Relaxed structures: Y

The outermost plane of Y on both faces of a (0001) film of Y was replaced by Zr, La or Hf. The film has 4 atoms in its cell. They relaxed, at the in-plane lattice that an earlier step gave it.

A (0001) film of Y, about 11 Å thick, relaxed in PBEsol (Quantum ESPRESSO):
4
Lattice="3.5931 0 0 -1.7966 3.1118 0 0 0 21.3543" pbc="T T F"
Y 0 2.075 6.524
Y 1.797 1.037 9.258
Y 0 2.075 12.096
Y 1.797 1.037 14.83

A (0001) film of Y, about 11 Å thick, with Zr for the outermost Y, relaxed in PBEsol (Quantum ESPRESSO):
4
Lattice="3.5931 0 0 -1.7966 3.1118 0 0 0 21.2958" pbc="T T F"
Zr 0 2.075 6.702
Y 1.797 1.037 9.118
Y 0 2.075 12.178
Zr 1.797 1.037 14.593

A (0001) film of Y, about 11 Å thick, with La for the outermost Y, relaxed in PBEsol (Quantum ESPRESSO):
4
Lattice="3.5931 0 0 -1.7966 3.1118 0 0 0 21.2958" pbc="T T F"
La 0 2.075 6.41
Y 1.797 1.037 9.234
Y 0 2.075 12.062
La 1.797 1.037 14.885

A (0001) film of Y, about 11 Å thick, with Hf for the outermost Y, relaxed in PBEsol (Quantum ESPRESSO):
4
Lattice="3.5931 0 0 -1.7966 3.1118 0 0 0 21.2958" pbc="T T F"
Hf 0 2.075 6.739
Y 1.797 1.037 9.116
Y 0 2.075 12.179
Hf 1.797 1.037 14.557
